ZnCrNiO4 (Imma)

The starting structure is that of ZnFeGaO4 (Imma), with Fe replaced by Ni, and Ga replaced by Cr.

VASP relaxed the atoms and the lattice in PBE+U, with PBE PAW potentials (O, Cr_pv, Ni_pv, Zn), a 520 eV cutoff, Gaussian smearing of 0.05 eV, U = 3.7 eV on Cr d, U = 6.2 eV on Ni d and 5×5×5 k-points along the computed cell's own vectors. r2SCAN was run once at that geometry, with no U, from the same starting spins. Its potential for Cr has the 3p shell in the core. The spins are collinear and spin–orbit coupling is left out, so no moment has an orbital part. An atom's moment is the part within a sphere round it, so the atoms' moments needn't add up to the cell's. In a test, such moments on V to Ni lay typically 0.2 to 0.4 μB from measured ordered moments. In a test, a search of spin orders like the one below ended with antiparallel spins for three in four known antiferromagnets, and with parallel ones for seven in eight ferromagnets.

Computing times, on virtual CPUs of a shared Intel Xeon server
Method | k-points | Work | Runs | Total CPU time
PBE+U (VASP) | 5×5×5 | 1 cell of 14 atoms, relaxed | 14 | 25 h
r2SCAN (VASP) | 5×5×5 | 1 cell of 14 atoms, fixed geometry | 1 | 48 min
A total includes any relaxation, mostly from another method's geometry, and further runs for band edges, spin states, other properties or references, whose cells and meshes can differ.

In a metal, r2SCAN tends to overstate moments. The PBE+U formation energy is against the pure elements, each relaxed by the same method but with no U on Cr or Ni. It includes the fitted corrections of Wang et al. (2021) that the Materials Project uses: −0.687 eV for each O, −1.999 eV for each Cr and −2.541 eV for each Ni. In a test on known compounds, such values lay typically 0.05 eV per atom from measured enthalpies, and over 0.18 in one case of ten. It doesn't show whether the crystal is stable against other compounds.

The crystal is orthorhombic (Imma). Its 14-atom cell in JSON:
{"lattice_angstrom": [[-2.9683, 2.9516, 4.2374], [2.9683, -2.9516, 4.2374], [2.9683, 2.9516, -4.2374]], "species": ["O", "O", "O", "O", "O", "O", "O", "O", "Cr", "Cr", "Ni", "Ni", "Zn", "Zn"], "fractional": [[0.2673, 0.7464, 0.9791], [0.2673, 0.2882, 0.5209], [0.7327, 0.2536, 0.0209], [0.7327, 0.7118, 0.4791], [0.2702, 0.7456, 0.5246], [0.7211, 0.7456, 0.9754], [0.7298, 0.2544, 0.4754], [0.2789, 0.2544, 0.0246], [0.5, 0.5, 0.5], [0.5, 0.0, 0.0], [0.5, 0.5, 0.0], [0.0, 0.5, 0.5], [0.1295, 0.8795, 0.25], [0.8705, 0.1205, 0.75]]}

Spin moments in μB, in the same order of atoms:
PBE+U: −0.13 −0.13 −0.13 −0.13 −0.05 −0.05 −0.05 −0.05 2.74 2.74 1.60 1.60 −0.01 −0.01
r2SCAN: −0.04 −0.04 −0.04 −0.04 0.02 0.02 0.02 0.02 2.64 2.64 1.30 1.30 0.01 0.01

Property | Method and value
Net spin moment of the 14-atom cell | PBE+U gives 8.00 μB, r2SCAN gives 8.00 μB
Formation energy | PBE+U gives −1.765 eV/atom
Volume | PBE+U gives 10.61 Å³ per atom

In PBE+U the state given has parallel spins, and no gap or one of under 0.1 eV. Its spins started with sizes of 4 μB on Cr and 3 μB on Ni. The crystal was first relaxed from a start with parallel spins, and two other patterns of signs were then tried at that geometry. The first state is the one given. The nearest other had antiparallel spins that cancel, and lay 45 meV per atom of Cr or Ni above it. An order that wasn't tried may lie lower. The relaxation kept the symmetry of the atoms and their starting spins. Any distortions of under 0.02 Å were then averaged out.